Relaxed structures: Bi2RuFeO6

In Bi2RuFeO6, every Bi atom was replaced by Al or In. Each began in the structure of Bi2RuFeO6, and the atoms and the lattice relaxed within its symmetry.

In2RuFeO6 (R3), held on the lattice of Bi2RuFeO6, spin-polarized, relaxed in PBEsol (VASP) (doubtful):
{"group": "R3", "cell": {"a": 5.617, "c": 13.287}, "sites": [["Fe", "3a", 0, 0, 0.7669], ["In", "3a", 0, 0, 0.5084], ["In", "3a", 0, 0, 0.9947], ["O", "9b", 0.0065, 0.6272, 0.5496], ["O", "9b", 0.0246, 0.3875, 0.0466], ["Ru", "3a", 0, 0, 0.2875]]}
